Monoclinic Cd2SnSe3S from first principles

This crystal was modelled from Cd2SnSe4 (I-42m) by replacing 25% of the Se by S in an ordered pattern.

The geometry is from HSE06 (VASP, 450 eV cutoff) under symmetry constraints. Values from r2SCAN (VASP) and the machine-learned potential PET-MAD-S 1.6 follow a separate relaxation.

Computing times, on virtual CPUs of a shared Intel Xeon server
Method | k-points | One run
HSE06 (VASP) | 3×3×2 | not given
r2SCAN (VASP) | 5×5×4 | not given
GLLB-SC (GPAW) | 5×5×4 | 1.8 min on 2 CPUs
MN15-L (VASP) | 5×5×4 | not given
B3PW91 (PySCF) | 3×3×3 | not given
PET-MAD-S 1.6 | n/a | under 1 s on 1 CPU
One run is the wall time to compute the 7-atom cell from scratch, at fixed geometry with those k-points, plus any analysis of its bands, orbitals and charges, which differs between methods. Semilocal runs correct the energies, forces and stresses of HSE06 (VASP) for a coarse k-mesh, and a single run's time leaves them out.

The formation energy's elemental references include the S8 molecule. The HSE06 k-mesh is coarse, which can put its gap about 0.05 eV off.

data_Cd2SnSe3S
_symmetry_space_group_name_H-M 'Cm'
_symmetry_Int_Tables_number 8
_cell_length_a 8.681
_cell_length_b 8.579
_cell_length_c 7.005
_cell_angle_alpha 90
_cell_angle_beta 127.45
_cell_angle_gamma 90
loop_
_atom_site_label
_atom_site_fract_x
_atom_site_fract_y
_atom_site_fract_z
Se1 0.3846 0.2445 0.7747
S1 0.879 0 0.2369
Se2 0.3606 0 0.2189
Cd1 0.497 0.2531 0.496
Sn1 0.9972 0 0.0028

Cd has 1 S at 2.56 and 3 Se at 2.66 to 2.67 Å; Sn has 1 S at 2.41 and 3 Se at 2.53 to 2.54 Å.

Band gap (eV): HSE06 gives 2.16, r2SCAN gives 1.60
Formation energy (eV/atom): HSE06 gives −0.591, r2SCAN gives −0.608, PET-MAD-S 1.6 gives −0.623
Volume per atom (Å³): HSE06 gives 29.59, r2SCAN gives 29.20, PET-MAD-S 1.6 gives 29.12
Bulk modulus (GPa): PET-MAD-S 1.6 gives 27
Harmonic-mean electron mass (m_e): HSE06 gives 0.199, r2SCAN gives 0.194
Harmonic-mean hole mass (m_e): HSE06 gives 0.51, r2SCAN gives 0.46

In HSE06 the gap is direct; the valence edge is mainly Se p. PBEsol in the program VASP disagrees on the band gap, giving 1.01 eV.

At 0 K, PET-MAD-S 1.6 finds no imaginary vibration in a supercell of 56 atoms.